Relaxed structures: Ti2N2O

In Ti2N2O, one O atom in 6 was replaced by F or P. All runs used one cell of 30 atoms, in which the atoms and the lattice relaxed.

F substituting for O in Ti2N2O (Cmc21), 1 in 6, relaxed in r2SCAN (VASP):
30
Lattice="-5.0369 -3.038 5.4368 5.0369 -3.038 5.4368 0 6.0647 5.4307" pbc="T T T"
O 0 1.198 1.893
O 0 4.934 4.499
O 0 -1.149 4.601
Ti -1.793 -0.913 4.77
Ti 1.793 -0.913 4.77
N -2.285 -0.708 6.606
N 2.285 -0.708 6.606
N -2.74 2.336 6.616
N 2.74 2.336 6.616
O 0 1.145 7.32
Ti -3.247 -2.107 7.49
Ti 3.247 -2.107 7.49
Ti -1.793 0.899 7.494
Ti 1.793 0.899 7.494
N -2.741 -2.35 9.315
N 2.741 -2.35 9.315
N -2.281 0.678 9.33
N 2.281 0.678 9.33
N -2.711 3.715 9.299
N 2.711 3.715 9.299
O 0 -1.157 10.059
Ti -1.802 -0.939 10.204
Ti 1.802 -0.939 10.204
Ti -3.242 2.097 10.172
Ti 3.242 2.097 10.172
N -2.803 2.308 12.034
N 2.803 2.308 12.034
F 0 1.218 12.751
Ti -1.917 0.905 12.918
Ti 1.917 0.905 12.918

F substituting for O in Ti2N2O (Cmc21), 1 in 6, relaxed in PBEsol (VASP) (doubtful: it relaxed to a cell whose proportions differ from the given one's by over 8%):
30
Lattice="-5.0204 -3.0257 5.4362 5.0204 -3.0257 5.4362 0 6.0239 5.4211" pbc="T T T"
O 0 1.169 1.922
O 0 4.927 4.504
O 0 -1.114 4.617
Ti -1.793 -0.913 4.765
Ti 1.793 -0.913 4.765
N -2.298 -0.7 6.589
N 2.298 -0.7 6.589
N -2.706 2.328 6.597
N 2.706 2.328 6.597
O 0 1.103 7.338
Ti -3.23 -2.101 7.489
Ti 3.23 -2.101 7.489
Ti -1.794 0.887 7.488
Ti 1.794 0.887 7.488
N -2.704 -2.362 9.298
N 2.704 -2.362 9.298
N -2.297 0.648 9.31
N 2.297 0.648 9.31
N -2.676 3.666 9.278
N 2.676 3.666 9.278
O 0 -1.13 10.078
Ti -1.802 -0.944 10.199
Ti 1.802 -0.944 10.199
Ti -3.226 2.073 10.164
Ti 3.226 2.073 10.164
N -2.783 2.29 12.016
N 2.783 2.29 12.016
F 0 1.188 12.765
Ti -1.914 0.89 12.91
Ti 1.914 0.89 12.91

P substituting for O in Ti2N2O (Cmc21), 1 in 6, spin-polarized, relaxed in r2SCAN (VASP):
30
Lattice="-5.1207 -3.0344 5.4533 5.1207 -3.0344 5.4533 0 5.9541 5.3905" pbc="T T T"
O 0 1.417 2.074
O 0 -1.129 4.596
Ti -1.799 -0.972 4.805
Ti 1.799 -0.972 4.805
N -2.29 -0.784 6.632
N 2.29 -0.784 6.632
N -2.703 2.241 6.593
N 2.703 2.241 6.593
O 0 1.036 7.413
Ti -1.801 0.816 7.526
Ti 1.801 0.816 7.526
Ti -3.364 -2.078 7.571
Ti 3.364 -2.078 7.571
N -2.753 -2.432 9.349
N 2.753 -2.432 9.349
N -2.382 0.541 9.317
N 2.382 0.541 9.317
N -2.731 3.564 9.318
N 2.731 3.564 9.318
O 0 -1.262 10.086
Ti -1.807 -1.016 10.242
Ti 1.807 -1.016 10.242
Ti -3.357 1.984 10.154
Ti 3.357 1.984 10.154
P 0 1.444 11.979
N -3.164 2.207 12.056
N 3.164 2.207 12.056
Ti -2.124 0.852 12.901
Ti 2.124 0.852 12.901
O 0 -1.231 15.227

P substituting for O in Ti2N2O (Cmc21), 1 in 6, spin-polarized, relaxed in PBEsol (VASP) (doubtful: it relaxed to a cell whose proportions differ from the given one's by over 8%):
30
Lattice="-5.0928 -3.0387 5.4687 5.0928 -3.0387 5.4687 0 5.8995 5.3705" pbc="T T T"
O 0 1.374 2.098
O 0 -1.125 4.625
Ti -1.8 -0.979 4.808
Ti 1.8 -0.979 4.808
N -2.297 -0.787 6.625
N 2.297 -0.787 6.625
N -2.637 2.223 6.574
N 2.637 2.223 6.574
Ti -1.798 0.789 7.532
Ti 1.798 0.789 7.532
O 0 0.973 7.453
Ti -3.33 -2.079 7.597
Ti 3.33 -2.079 7.597
N -2.399 0.484 9.303
N 2.399 0.484 9.303
N -2.705 3.495 9.297
N 2.705 3.495 9.297
N -2.715 -2.462 9.361
N 2.715 -2.462 9.361
O 0 -1.297 10.12
Ti -3.326 1.937 10.158
Ti 3.326 1.937 10.158
Ti -1.802 -1.035 10.261
Ti 1.802 -1.035 10.261
P 0 1.241 11.905
N -3.106 2.172 12.05
N 3.106 2.172 12.05
Ti -2.112 0.804 12.904
Ti 2.112 0.804 12.904
O 0 -1.26 15.284
